CaY3Pt4Mg2 (C2)

CaY3Pt4Mg2 was derived from Ca2Pt2Cd (Immm) by replacing 75% of the Ca by Y in an ordered pattern, then replacing Cd by Mg.

Our DFT code relaxed the cell in r2SCAN, with our DFT code's soft PAW datasets, plane waves to 500 eV, Gaussian smearing of 0.1 eV. A copy was also relaxed with the hybrid HSE06 (our DFT code) and PBEsol (our DFT code).

Computing times, on virtual CPUs of a shared Intel Xeon server
Method | k-points | One run
r2SCAN (our DFT code) | 6×6×5 | 2.5 min on 2 CPUs
PBEsol (our DFT code) | 6×6×5 | 2.7 min on 1 CPU
r2SCAN+SOC (our DFT code) | 6×6×5 | 4.2 min on 4 CPUs
HSE06 (our DFT code) | 6×6×5 | 2.8 min on 8 CPUs
One run is the wall time to compute the 10-atom cell from scratch, at fixed geometry with those k-points, plus any analysis of its bands, orbitals and charges, which differs between methods.

HSE06 tends to make a metal's bands too wide and its moments too large, so a GGA is often nearer to measurement. The density of states is a broadened average over interpolated bands, and can be 20% or more from the value at the Fermi level itself.

Formation energy (eV/atom): r2SCAN gives −1.064, HSE06 gives −1.102, PBEsol gives −0.960
Volume per atom (Å³): r2SCAN gives 21.61, HSE06 gives 21.66, PBEsol gives 21.09
Bulk modulus (GPa): PBEsol gives 98
Density of states at E_F (states/eV per atom): r2SCAN gives 0.56, HSE06 gives 0.47, PBEsol gives 0.60
Shear modulus (GPa): PBEsol gives 36
Debye temperature from elasticity (K): PBEsol gives 241

It has no band gap in r2SCAN. It has none in HSE06 either. GAM in the program VASP disagrees on the formation energy, giving −0.652 eV/atom.

At 0 K, r2SCAN finds no imaginary vibration at the zone centre.

data_CaY3Pt4Mg2
_symmetry_space_group_name_H-M 'C2'
_symmetry_Int_Tables_number 5
_cell_length_a 7.313
_cell_length_b 8.43
_cell_length_c 7.307
_cell_angle_alpha 90
_cell_angle_beta 106.37
_cell_angle_gamma 90
loop_
_atom_site_label
_atom_site_fract_x
_atom_site_fract_y
_atom_site_fract_z
Y1 0 0.6979 0
Y2 0 0.2025 0.5
Ca1 0 0.2973 0
Y3 0 0.8013 0.5
Mg1 0.2498 0.9984 0.2466
Pt1 0.3693 0.4954 0.1378
Pt2 0.3644 0.0066 0.6282